SrCaY2Au4Zn4 (C2/m)

This crystal was built from SrYAu2Zn2 (P-3m1) by replacing 50% of the Sr by Ca in an ordered pattern.

Method
The geometry is from PBEsol (420 eV cutoff) under symmetry constraints. Values from the hybrid HSE06 and the machine-learned potential PET-MAD-S 1.6 follow a separate relaxation.

Computing times, on virtual CPUs of a shared Intel Xeon server
Method | k-points | One run
PBEsol | 7×7×7 | 2.1 min on 2 CPUs
r2SCAN | 7×7×7 | 1.9 min on 2 CPUs
HSEsol | 7×7×7 | 1.9 min on 16 CPUs
HSE06 | 7×7×7 | 1.8 min on 16 CPUs
PET-MAD-S 1.6 | n/a | under 1 s on 1 CPU
One run is the wall time to compute the 12-atom cell from scratch, at fixed geometry with those k-points, plus any analysis of its bands, orbitals and charges, which differs between methods.

HSE06 tends to make a metal's bands too wide and its moments too large, so a GGA is often nearer to measurement. The density of states is a broadened average over interpolated bands, and can be 20% or more from the value at the Fermi level itself.

Properties
Property | Method and value
Formation energy (eV/atom) | PBEsol gives −0.626, HSE06 gives −0.634, PET-MAD-S 1.6 gives −0.673
Volume per atom (Å³) | PBEsol gives 21.56, HSE06 gives 22.73, PET-MAD-S 1.6 gives 21.99
Bulk modulus (GPa) | PBEsol gives 67, PET-MAD-S 1.6 gives 58
Density of states within 0.4 eV of E_F (states/eV per atom) | PBEsol gives 0.62, HSE06 gives 0.52
Shear modulus (GPa) | PBEsol gives 23, PET-MAD-S 1.6 gives 24

It has no band gap in PBEsol. It has none in HSEsol or HSE06 either.

Stability
At 0 K, PBEsol finds no imaginary vibration at the zone centre. Its PBEsol energy of mixing from SrYAu2Zn2 and CaYAu2Zn2 in the P-3m1 structure is +5 meV/atom.

Structure
The crystal is monoclinic (C2/m). Its primitive cell in extended XYZ format, in Å:
12
Lattice="-2.251 3.8989 0 -6.7183 -3.8788 -0.0105 4.4934 -0.005 7.4143" pbc="T T T"
Zn 0.011 2.606 5.297
Zn -2.242 -1.294 5.392
Zn -4.487 -2.591 2.107
Zn -2.234 1.31 2.012
Ca 0 0 0
Sr -4.485 0.01 -0.005
Y -0.014 -0.008 3.681
Y -4.462 0.023 3.723
Au -6.721 -1.281 2.07
Au -2.228 -1.286 2.1
Au 2.245 1.296 5.334
Au -2.248 1.301 5.304